Relaxed structures: TiSnPtSe6

In TiSnPtSe6, every Ti atom was replaced by V, Zr or Hf. Each began in the structure of TiSnPtSe6, and the atoms and the lattice relaxed within its symmetry.

TiSnPtSe6 (Cm), relaxed in r2SCAN+D3(BJ):
{"group": "Cm", "cell": {"a": 18.723, "b": 3.705, "c": 6.018, "beta": 90.44}, "sites": [["Pt", "2a", 0.341, 0, 0.0054], ["Se", "2a", 0.0462, 0.5, 0.2398], ["Se", "2a", 0.107, 0, 0.7433], ["Se", "2a", 0.2335, 0, 0.2557], ["Se", "2a", 0.2885, 0.5, 0.7759], ["Se", "2a", 0.3883, 0.5, 0.2561], ["Se", "2a", 0.4452, 0, 0.7302], ["Sn", "2a", 0.1643, 0.5, 0.0045], ["Ti", "2a", 0.486, 0.5, 0.9891]]}

TiSnPtSe6 (Cm), relaxed in rVV10:
{"group": "Cm", "cell": {"a": 19.136, "b": 3.787, "c": 5.945, "beta": 90.31}, "sites": [["Pt", "2a", 0.3418, 0, 0.0051], ["Se", "2a", 0.0447, 0.5, 0.2438], ["Se", "2a", 0.106, 0, 0.7367], ["Se", "2a", 0.2343, 0, 0.2678], ["Se", "2a", 0.2888, 0.5, 0.7686], ["Se", "2a", 0.389, 0.5, 0.2645], ["Se", "2a", 0.4466, 0, 0.7203], ["Sn", "2a", 0.1643, 0.5, 0.0059], ["Ti", "2a", 0.4845, 0.5, 0.9874]]}

TiSnPtSe6 (Cm), relaxed in HSE06+D3(BJ):
{"group": "Cm", "cell": {"a": 18.409, "b": 3.661, "c": 5.762, "beta": 90.55}, "sites": [["Pt", "2a", 0.3421, 0, 0.0053], ["Se", "2a", 0.0452, 0.5, 0.2474], ["Se", "2a", 0.1069, 0, 0.735], ["Se", "2a", 0.2344, 0, 0.2686], ["Se", "2a", 0.2883, 0.5, 0.7684], ["Se", "2a", 0.3887, 0.5, 0.2672], ["Se", "2a", 0.4455, 0, 0.7147], ["Sn", "2a", 0.1644, 0.5, 0.0072], ["Ti", "2a", 0.4847, 0.5, 0.9862]]}

VSnPtSe6 (Cm), spin-polarized, relaxed in HSE06+D3(BJ):
{"group": "Cm", "cell": {"a": 19.526, "b": 3.676, "c": 5.235, "beta": 91.55}, "sites": [["Pt", "2a", 0.3343, 0, 0.9968], ["Se", "2a", 0.0456, 0.5, 0.7331], ["Se", "2a", 0.11, 0, 0.2856], ["Se", "2a", 0.231, 0, 0.711], ["Se", "2a", 0.2855, 0.5, 0.2495], ["Se", "2a", 0.3879, 0.5, 0.7522], ["Se", "2a", 0.4424, 0, 0.2687], ["Sn", "2a", 0.1637, 0.5, 0.9903], ["V", "2a", 0.4994, 0.5, 0.0128]]}

ZrSnPtSe6 (Cm), relaxed in r2SCAN+D3(BJ):
{"group": "Cm", "cell": {"a": 18.941, "b": 3.776, "c": 6.1, "beta": 90.55}, "sites": [["Pt", "2a", 0.3397, 0, 0.0059], ["Se", "2a", 0.0504, 0.5, 0.2481], ["Se", "2a", 0.1121, 0, 0.7429], ["Se", "2a", 0.2336, 0, 0.2511], ["Se", "2a", 0.2885, 0.5, 0.7825], ["Se", "2a", 0.3824, 0.5, 0.2588], ["Se", "2a", 0.4407, 0, 0.7178], ["Sn", "2a", 0.1657, 0.5, 0.005], ["Zr", "2a", 0.4868, 0.5, 0.9878]]}

ZrSnPtSe6 (Cm), relaxed in rVV10:
{"group": "Cm", "cell": {"a": 19.323, "b": 3.853, "c": 6.038, "beta": 90.37}, "sites": [["Pt", "2a", 0.3406, 0, 0.0058], ["Se", "2a", 0.0485, 0.5, 0.2517], ["Se", "2a", 0.1112, 0, 0.7368], ["Se", "2a", 0.2343, 0, 0.2631], ["Se", "2a", 0.2889, 0.5, 0.7756], ["Se", "2a", 0.3831, 0.5, 0.2673], ["Se", "2a", 0.4423, 0, 0.7073], ["Sn", "2a", 0.1657, 0.5, 0.0065], ["Zr", "2a", 0.4854, 0.5, 0.9859]]}

ZrSnPtSe6 (Cm), relaxed in HSE06+D3(BJ):
{"group": "Cm", "cell": {"a": 18.597, "b": 3.732, "c": 5.845, "beta": 90.75}, "sites": [["Pt", "2a", 0.3409, 0, 0.0049], ["Se", "2a", 0.0494, 0.5, 0.2576], ["Se", "2a", 0.1124, 0, 0.7349], ["Se", "2a", 0.2348, 0, 0.2639], ["Se", "2a", 0.288, 0.5, 0.7753], ["Se", "2a", 0.3827, 0.5, 0.2691], ["Se", "2a", 0.4407, 0, 0.7008], ["Sn", "2a", 0.1656, 0.5, 0.0092], ["Zr", "2a", 0.4856, 0.5, 0.9842]]}

HfSnPtSe6 (Cm), relaxed in r2SCAN+D3(BJ):
{"group": "Cm", "cell": {"a": 19.038, "b": 3.765, "c": 6.104, "beta": 90.34}, "sites": [["Hf", "2a", 0.4896, 0.5, 0.9889], ["Pt", "2a", 0.3381, 0, 0.0053], ["Se", "2a", 0.0502, 0.5, 0.2477], ["Se", "2a", 0.1113, 0, 0.7435], ["Se", "2a", 0.2329, 0, 0.2503], ["Se", "2a", 0.2878, 0.5, 0.7811], ["Se", "2a", 0.3834, 0.5, 0.2521], ["Se", "2a", 0.441, 0, 0.7262], ["Sn", "2a", 0.1659, 0.5, 0.0047]]}

HfSnPtSe6 (Cm), relaxed in rVV10:
{"group": "Cm", "cell": {"a": 19.437, "b": 3.844, "c": 6.028, "beta": 90.17}, "sites": [["Hf", "2a", 0.4882, 0.5, 0.9872], ["Pt", "2a", 0.3388, 0, 0.0053], ["Se", "2a", 0.0485, 0.5, 0.2519], ["Se", "2a", 0.1105, 0, 0.737], ["Se", "2a", 0.2337, 0, 0.2626], ["Se", "2a", 0.2883, 0.5, 0.7737], ["Se", "2a", 0.3839, 0.5, 0.261], ["Se", "2a", 0.4422, 0, 0.7151], ["Sn", "2a", 0.1659, 0.5, 0.0062]]}

HfSnPtSe6 (Cm), relaxed in HSE06+D3(BJ):
{"group": "Cm", "cell": {"a": 18.703, "b": 3.726, "c": 5.853, "beta": 90.56}, "sites": [["Hf", "2a", 0.488, 0.5, 0.9854], ["Pt", "2a", 0.3393, 0, 0.0047], ["Se", "2a", 0.0496, 0.5, 0.257], ["Se", "2a", 0.1119, 0, 0.7354], ["Se", "2a", 0.2341, 0, 0.2629], ["Se", "2a", 0.2874, 0.5, 0.7743], ["Se", "2a", 0.3831, 0.5, 0.2636], ["Se", "2a", 0.4407, 0, 0.708], ["Sn", "2a", 0.1659, 0.5, 0.0087]]}

HfSnPtSe6 (Cm), held on the lattice of TiSnPtSe6, relaxed in r2SCAN+D3(BJ):
{"group": "Cm", "cell": {"a": 18.719, "b": 3.706, "c": 6.016, "beta": 90.48}, "sites": [["Hf", "2a", 0.488, 0.5, 0.9875], ["Pt", "2a", 0.3395, 0, 0.0054], ["Se", "2a", 0.0499, 0.5, 0.2524], ["Se", "2a", 0.1112, 0, 0.7382], ["Se", "2a", 0.2333, 0, 0.2577], ["Se", "2a", 0.2874, 0.5, 0.7759], ["Se", "2a", 0.3838, 0.5, 0.2616], ["Se", "2a", 0.4413, 0, 0.7154], ["Sn", "2a", 0.1657, 0.5, 0.006]]}

HfSnPtSe6 (Cm), held on the lattice of TiSnPtSe6, relaxed in rVV10:
{"group": "Cm", "cell": {"a": 19.133, "b": 3.788, "c": 5.941, "beta": 90.35}, "sites": [["Hf", "2a", 0.4868, 0.5, 0.986], ["Pt", "2a", 0.34, 0, 0.0051], ["Se", "2a", 0.0484, 0.5, 0.2562], ["Se", "2a", 0.1104, 0, 0.732], ["Se", "2a", 0.234, 0, 0.2699], ["Se", "2a", 0.2878, 0.5, 0.7687], ["Se", "2a", 0.3841, 0.5, 0.2694], ["Se", "2a", 0.4426, 0, 0.7052], ["Sn", "2a", 0.1659, 0.5, 0.0075]]}

HfSnPtSe6 (Cm), held on the lattice of TiSnPtSe6, relaxed in HSE06+D3(BJ):
{"group": "Cm", "cell": {"a": 18.41, "b": 3.663, "c": 5.758, "beta": 90.6}, "sites": [["Hf", "2a", 0.4868, 0.5, 0.9844], ["Pt", "2a", 0.3405, 0, 0.0045], ["Se", "2a", 0.0493, 0.5, 0.2622], ["Se", "2a", 0.1117, 0, 0.7294], ["Se", "2a", 0.2344, 0, 0.2707], ["Se", "2a", 0.287, 0.5, 0.7686], ["Se", "2a", 0.3834, 0.5, 0.2726], ["Se", "2a", 0.4412, 0, 0.6979], ["Sn", "2a", 0.1657, 0.5, 0.0099]]}
